Relaxed structures: SrAuMnAs2

In SrAuMnAs2, every Au atom was replaced by Li or Ag. Each began in the structure of SrAuMnAs2, and the atoms and the lattice relaxed within its symmetry.

SrAgMnAs2 (I-4m2), spin-polarized, relaxed in PBEsol (VASP):
{"group": "I-4m2", "cell": {"a": 4.167, "c": 12.042}, "sites": [["Ag", "2d", 0, 0.5, 0.75], ["As", "4e", 0, 0, 0.3754], ["Mn", "2c", 0, 0.5, 0.25], ["Sr", "2a", 0, 0, 0]]}
